Relaxed structures: Cs3Rb3Bi2

Films of Cs3Rb3Bi2 with (11-20) faces were cut to different thicknesses. Each has the bulk's composition, and bare surfaces. The in-plane lattice was held at the bulk's, and all atoms relaxed.

Cs3Rb3Bi2 (P3m1), relaxed in PBEsol:
{"group": "P3m1", "cell": {"a": 6.437, "c": 11.724}, "sites": [["Bi", "1a", 0, 0, 0.6715], ["Bi", "1b", "1/3", "2/3", 0.1656], ["Cs", "1a", 0, 0, 0.0022], ["Cs", "1a", 0, 0, 0.335], ["Cs", "1b", "1/3", "2/3", 0.5035], ["Rb", "1b", "1/3", "2/3", 0.839], ["Rb", "1c", "2/3", "1/3", 0.1621], ["Rb", "1c", "2/3", "1/3", 0.6751]]}

The (11-20) surface of Cs3Rb3Bi2 (P3m1), 6.4 Å film, relaxed in PBEsol:
16
Lattice="11.724 0 0 0 11.1497 0 0 0 16.2184" pbc="T T F"
Rb 3.947 8.394 5.995
Rb 9.92 10.221 6.02
Cs 0.049 5.481 6.33
Cs 5.908 1.905 6.434
Cs 7.632 5.49 6.544
Rb 1.746 1.968 6.799
Bi 9.733 2.333 7.482
Bi 3.813 5.09 7.461
Bi 9.733 7.908 8.736
Bi 3.813 10.664 8.757
Rb 1.746 7.543 9.419
Cs 7.632 11.065 9.674
Cs 5.908 7.48 9.785
Cs 0.049 11.055 9.888
Rb 3.947 2.819 10.224
Rb 9.92 4.647 10.199

The (11-20) surface of Cs3Rb3Bi2 (P3m1), 6.4 Å film, relaxed in r2SCAN:
16
Lattice="11.9302 0 0 0 11.317 0 0 0 16.2184" pbc="T T F"
Rb 4.035 8.507 5.981
Rb 10.128 10.389 6.011
Cs 0.04 5.543 6.285
Cs 6 1.945 6.402
Cs 7.763 5.555 6.535
Rb 1.767 2.024 6.827
Bi 9.902 2.361 7.482
Bi 3.864 5.171 7.46
Bi 9.902 8.02 8.736
Bi 3.864 10.829 8.758
Rb 1.767 7.682 9.391
Cs 7.763 11.214 9.683
Cs 6 7.603 9.816
Cs 0.04 11.202 9.934
Rb 4.035 2.849 10.238
Rb 10.128 4.731 10.207

The (11-20) surface of Cs3Rb3Bi2 (P3m1), 9.7 Å film, relaxed in PBEsol:
24
Lattice="11.724 0 0 0 11.1497 0 0 0 19.4369" pbc="T T F"
Cs 5.988 1.849 6.073
Cs 0.116 5.588 6.062
Cs 7.608 5.556 6.179
Rb 1.711 1.988 6.352
Rb 9.803 9.824 6.446
Rb 3.784 8.76 6.483
Bi 9.744 2.261 6.632
Bi 3.842 5.157 6.682
Cs 0.032 0.211 9.718
Cs 7.74 0.272 9.718
Rb 3.99 3.217 9.718
Rb 9.876 4.174 9.718
Rb 1.85 7.106 9.718
Cs 5.901 7.17 9.718
Bi 9.804 7.861 9.718
Bi 3.858 10.67 9.718
Bi 9.744 2.261 12.805
Bi 3.842 5.157 12.755
Rb 3.784 8.76 12.954
Rb 9.803 9.824 12.991
Rb 1.711 1.988 13.085
Cs 7.608 5.556 13.258
Cs 5.988 1.849 13.364
Cs 0.116 5.588 13.375

The (11-20) surface of Cs3Rb3Bi2 (P3m1), 12.9 Å film, relaxed in PBEsol:
32
Lattice="11.724 0 0 0 11.1497 0 0 0 22.6553" pbc="T T F"
Rb 4.016 8.715 6.057
Cs 0.072 5.419 6.175
Rb 9.955 9.826 6.204
Cs 5.919 1.943 6.33
Cs 7.714 5.513 6.448
Rb 1.831 1.92 6.612
Bi 9.779 2.159 6.873
Bi 3.843 5.241 6.918
Bi 3.84 10.86 9.131
Rb 1.762 7.517 9.249
Bi 9.745 7.678 9.277
Cs 7.71 0.036 9.55
Cs 5.835 7.326 9.67
Cs 0.008 0.169 9.795
Rb 3.709 3.477 10.038
Rb 9.757 3.964 9.951
Rb 3.709 9.052 12.617
Rb 9.757 9.539 12.705
Cs 0.008 5.744 12.86
Cs 5.835 1.751 12.985
Cs 7.71 5.611 13.105
Rb 1.762 1.942 13.406
Bi 9.745 2.103 13.378
Bi 3.84 5.285 13.525
Bi 3.843 10.815 15.737
Bi 9.779 7.734 15.782
Rb 1.831 7.495 16.043
Cs 7.714 11.088 16.207
Cs 5.919 7.518 16.325
Rb 9.955 4.252 16.451
Cs 0.072 10.994 16.481
Rb 4.016 3.14 16.599

The (11-20) surface of Cs3Rb3Bi2 (P3m1), 12.9 Å film, relaxed in r2SCAN:
32
Lattice="11.9302 0 0 0 11.317 0 0 0 22.6553" pbc="T T F"
Cs 0.065 5.497 6.098
Rb 4.096 8.866 6.051
Rb 10.159 9.968 6.167
Cs 6.012 1.985 6.265
Cs 7.848 5.588 6.38
Rb 1.858 1.984 6.599
Bi 9.95 2.174 6.803
Bi 3.902 5.341 6.864
Bi 3.898 11.045 9.156
Rb 1.802 7.621 9.253
Bi 9.925 7.771 9.276
Cs 7.856 0.024 9.541
Cs 5.925 7.414 9.702
Cs 11.921 0.165 9.808
Rb 9.931 4.008 9.922
Rb 3.78 3.539 10.02
Rb 3.78 9.198 12.635
Rb 9.931 9.667 12.733
Cs 11.921 5.823 12.848
Cs 5.925 1.756 12.953
Cs 7.856 5.683 13.115
Rb 1.802 1.963 13.402
Bi 9.925 2.112 13.38
Bi 3.898 5.386 13.499
Bi 3.902 10.999 15.791
Bi 9.95 7.833 15.852
Rb 1.858 7.643 16.056
Cs 7.848 11.246 16.275
Cs 6.012 7.644 16.39
Rb 10.159 4.309 16.488
Rb 4.096 3.208 16.605
Cs 0.065 11.155 16.557

The (11-20) surface of Cs3Rb3Bi2 (P3m1), 16.1 Å film, relaxed in PBEsol:
40
Lattice="11.724 0 0 0 11.1497 0 0 0 25.8737" pbc="T T F"
Cs 0.391 5.051 5.258
Cs 6.146 2.255 5.533
Rb 4.025 8.877 6.393
Rb 10.137 9.733 6.394
Bi 9.843 2.159 6.642
Bi 3.912 5.277 6.716
Cs 7.854 5.667 6.787
Rb 1.916 1.901 7.08
Rb 1.692 7.104 9.33
Cs 7.645 0.256 9.384
Bi 9.612 7.686 9.64
Bi 3.708 10.898 9.622
Rb 4.3 3.497 9.822
Rb 10.167 3.95 9.759
Cs 5.647 7.474 9.953
Cs 11.544 11.083 10.019
Cs 5.644 1.329 12.937
Bi 9.564 1.973 12.937
Rb 1.673 2.221 12.937
Cs 7.606 5.34 12.937
Bi 3.645 5.455 12.937
Cs 11.519 6.084 12.937
Rb 3.126 9.145 12.937
Rb 9.051 9.426 12.937
Cs 5.647 7.474 15.92
Cs 11.544 11.083 15.854
Rb 4.3 3.497 16.052
Rb 10.167 3.95 16.114
Bi 9.612 7.686 16.234
Bi 3.708 10.898 16.252
Cs 7.645 0.256 16.49
Rb 1.692 7.104 16.543
Rb 1.916 1.901 18.794
Cs 7.854 5.667 19.087
Bi 9.843 2.159 19.231
Bi 3.912 5.277 19.158
Rb 4.025 8.877 19.481
Rb 10.137 9.733 19.48
Cs 6.146 2.255 20.341
Cs 0.391 5.051 20.616

The (11-20) surface of Cs3Rb3Bi2 (P3m1), 16.1 Å film, relaxed in r2SCAN:
40
Lattice="11.9302 0 0 0 11.317 0 0 0 25.8737" pbc="T T F"
Cs 0.384 5.122 5.167
Cs 6.238 2.269 5.483
Rb 4.05 9.005 6.333
Rb 10.314 9.879 6.329
Bi 10.021 2.173 6.556
Bi 3.967 5.367 6.645
Cs 7.991 5.738 6.678
Rb 1.948 1.97 7.019
Rb 1.741 7.204 9.338
Cs 7.796 0.25 9.374
Bi 9.795 7.791 9.587
Bi 3.776 11.077 9.571
Rb 10.323 4.011 9.705
Rb 4.364 3.554 9.788
Cs 5.753 7.58 9.891
Cs 11.755 11.269 9.95
Cs 5.741 1.382 12.937
Bi 9.744 2.018 12.937
Rb 1.71 2.231 12.937
Bi 3.694 5.536 12.937
Cs 7.741 5.455 12.937
Cs 11.705 6.113 12.937
Rb 3.217 9.287 12.937
Rb 9.301 9.571 12.937
Cs 11.755 11.269 15.923
Cs 5.753 7.58 15.983
Rb 4.364 3.554 16.086
Rb 10.323 4.011 16.169
Bi 9.795 7.791 16.287
Bi 3.776 11.077 16.303
Cs 7.796 0.25 16.5
Rb 1.741 7.204 16.535
Rb 1.948 1.97 18.855
Bi 3.967 5.367 19.229
Cs 7.991 5.738 19.196
Bi 10.021 2.173 19.318
Rb 4.05 9.005 19.54
Rb 10.314 9.879 19.545
Cs 6.238 2.269 20.391
Cs 0.384 5.122 20.707
